Relaxed structures: FeNiAs

In FeNiAs, a fraction x of the As atoms was replaced by Sb. Every composition used one cell of 9 atoms with 3 of these sites, and the atoms and the lattice relaxed.

FeNiAs (P-62m), spin-polarized, not the ground state, relaxed in r2SCAN (our DFT code):
{"group": "P-62m", "cell": {"a": 5.975, "c": 3.748}, "sites": [["As", "1a", 0, 0, 0], ["As", "2d", "1/3", "2/3", 0.5], ["Fe", "3f", 0, 0.5864, 0], ["Ni", "3g", 0, 0.2478, 0.5]]}

FeNiAs (P-62m), spin-polarized, not the ground state, relaxed in rev-vdW-DF2 (VASP):
{"group": "P-62m", "cell": {"a": 6.012, "c": 3.523}, "sites": [["As", "1a", 0, 0, 0], ["As", "2d", "1/3", "2/3", 0.5], ["Fe", "3f", 0, 0.5956, 0], ["Ni", "3g", 0, 0.2556, 0.5]]}

FeNiAs (P-62m), spin-polarized, not the ground state, relaxed in HSE06 (our DFT code):
{"group": "P-62m", "cell": {"a": 6.077, "c": 3.814}, "sites": [["As", "1a", 0, 0, 0], ["As", "2d", "1/3", "2/3", 0.5], ["Fe", "3f", 0, 0.5756, 0], ["Ni", "3g", 0, 0.2429, 0.5]]}

Fe3Ni3SbAs2 (P-62m), spin-polarized, not the ground state, unstable to distortion according to a learned potential, relaxed in PBEsol (our DFT code):
{"group": "P-62m", "cell": {"a": 5.979, "c": 3.788}, "sites": [["As", "2d", "1/3", "2/3", 0.5], ["Fe", "3f", 0, 0.5648, 0], ["Ni", "3g", 0, 0.258, 0.5], ["Sb", "1a", 0, 0, 0]]}

Fe3Ni3SbAs2 (P-62m), spin-polarized, not the ground state, unstable to distortion according to a learned potential, relaxed in rev-vdW-DF2 (VASP):
{"group": "P-62m", "cell": {"a": 6.038, "c": 3.828}, "sites": [["As", "2d", "1/3", "2/3", 0.5], ["Fe", "3f", 0, 0.5644, 0], ["Ni", "3g", 0, 0.2578, 0.5], ["Sb", "1a", 0, 0, 0]]}

Fe3Ni3SbAs2 (P-62m), spin-polarized, not the ground state, unstable to distortion according to a learned potential, relaxed in HSE06 (our DFT code):
{"group": "P-62m", "cell": {"a": 6.145, "c": 3.969}, "sites": [["As", "2d", "1/3", "2/3", 0.5], ["Fe", "3f", 0, 0.555, 0], ["Ni", "3g", 0, 0.2499, 0.5], ["Sb", "1a", 0, 0, 0]]}

Fe3Ni3Sb2As (P-6), spin-polarized, not the ground state, relaxed in PBEsol (our DFT code):
{"group": "P-6", "cell": {"a": 6.108, "c": 3.875}, "sites": [["As", "1f", "2/3", "1/3", 0.5], ["Fe", "3j", 0.4614, 0.413, 0], ["Ni", "3k", 0.2602, 0.0235, 0.5], ["Sb", "1a", 0, 0, 0], ["Sb", "1d", "1/3", "2/3", 0.5]]}

Fe3Ni3Sb2As (P-6), spin-polarized, not the ground state, relaxed in HSE06 (our DFT code):
{"group": "P-6", "cell": {"a": 6.253, "c": 4.045}, "sites": [["As", "1f", "2/3", "1/3", 0.5], ["Fe", "3j", 0.4649, 0.4141, 0], ["Ni", "3k", 0.2522, 0.0186, 0.5], ["Sb", "1a", 0, 0, 0], ["Sb", "1d", "1/3", "2/3", 0.5]]}

FeNiSb (P-62m), spin-polarized, not the ground state, unstable to distortion according to a learned potential, relaxed in r2SCAN (our DFT code):
{"group": "P-62m", "cell": {"a": 6.261, "c": 4.093}, "sites": [["Fe", "3f", 0, 0.5657, 0], ["Ni", "3g", 0, 0.2361, 0.5], ["Sb", "1a", 0, 0, 0], ["Sb", "2d", "1/3", "2/3", 0.5]]}

FeNiSb (P-62m), spin-polarized, not the ground state, unstable to distortion according to a learned potential, relaxed in HSE06 (our DFT code):
{"group": "P-62m", "cell": {"a": 6.379, "c": 4.123}, "sites": [["Fe", "3f", 0, 0.5606, 0], ["Ni", "3g", 0, 0.2353, 0.5], ["Sb", "1a", 0, 0, 0], ["Sb", "2d", "1/3", "2/3", 0.5]]}
